Relaxed structures: BeHgZn2S4

In BeHgZn2S4, every S atom was replaced by Se or Te. Each began in the structure of BeHgZn2S4, and the atoms and the lattice relaxed within its symmetry.

BeHgZn2S4 (R3m), relaxed in PBEsol (VASP):
{"group": "R3m", "cell": {"a": 3.764, "c": 37.768}, "sites": [["Be", "3a", 0, 0, 0.7458], ["Hg", "3a", 0, 0, 0.4936], ["S", "3a", 0, 0, 0.1933], ["S", "3a", 0, 0, 0.4279], ["S", "3a", 0, 0, 0.6909], ["S", "3a", 0, 0, 0.9419], ["Zn", "3a", 0, 0, 0.0028], ["Zn", "3a", 0, 0, 0.2538]]}

BeHgZn2S4 (R3m), relaxed in BEEF-vdW (VASP):
{"group": "R3m", "cell": {"a": 3.836, "c": 38.598}, "sites": [["Be", "3a", 0, 0, 0.2549], ["Hg", "3a", 0, 0, 0.5065], ["S", "3a", 0, 0, 0.0577], ["S", "3a", 0, 0, 0.3088], ["S", "3a", 0, 0, 0.5726], ["S", "3a", 0, 0, 0.8064], ["Zn", "3a", 0, 0, 0.746], ["Zn", "3a", 0, 0, 0.9971]]}

BeHgZn2Te4 (R3m), relaxed in BEEF-vdW (VASP):
{"group": "R3m", "cell": {"a": 4.382, "c": 43.508}, "sites": [["Be", "3a", 0, 0, 0.7468], ["Hg", "3a", 0, 0, 0.4952], ["Te", "3a", 0, 0, 0.1916], ["Te", "3a", 0, 0, 0.4296], ["Te", "3a", 0, 0, 0.6905], ["Te", "3a", 0, 0, 0.9408], ["Zn", "3a", 0, 0, 0.0024], ["Zn", "3a", 0, 0, 0.253]]}

BeHgZn2Te4 (R3m), relaxed in r2SCAN (VASP):
{"group": "R3m", "cell": {"a": 4.315, "c": 42.719}, "sites": [["Be", "3a", 0, 0, 0.7471], ["Hg", "3a", 0, 0, 0.4956], ["Te", "3a", 0, 0, 0.1914], ["Te", "3a", 0, 0, 0.4303], ["Te", "3a", 0, 0, 0.69], ["Te", "3a", 0, 0, 0.9405], ["Zn", "3a", 0, 0, 0.0022], ["Zn", "3a", 0, 0, 0.2529]]}

BeHgZn2Se4 (R3m), held on the lattice of BeHgZn2S4, relaxed in PBEsol (VASP):
{"group": "R3m", "cell": {"a": 3.764, "c": 37.768}, "sites": [["Be", "3a", 0, 0, 0.2527], ["Hg", "3a", 0, 0, 0.5075], ["Se", "3a", 0, 0, 0.0581], ["Se", "3a", 0, 0, 0.3088], ["Se", "3a", 0, 0, 0.5729], ["Se", "3a", 0, 0, 0.8068], ["Zn", "3a", 0, 0, 0.7461], ["Zn", "3a", 0, 0, 0.9971]]}

BeHgZn2Se4 (R3m), held on the lattice of BeHgZn2S4, relaxed in r2SCAN (VASP):
{"group": "R3m", "cell": {"a": 3.786, "c": 38.044}, "sites": [["Be", "3a", 0, 0, 0.2532], ["Hg", "3a", 0, 0, 0.5073], ["Se", "3a", 0, 0, 0.0581], ["Se", "3a", 0, 0, 0.3091], ["Se", "3a", 0, 0, 0.5726], ["Se", "3a", 0, 0, 0.8065], ["Zn", "3a", 0, 0, 0.746], ["Zn", "3a", 0, 0, 0.9973]]}
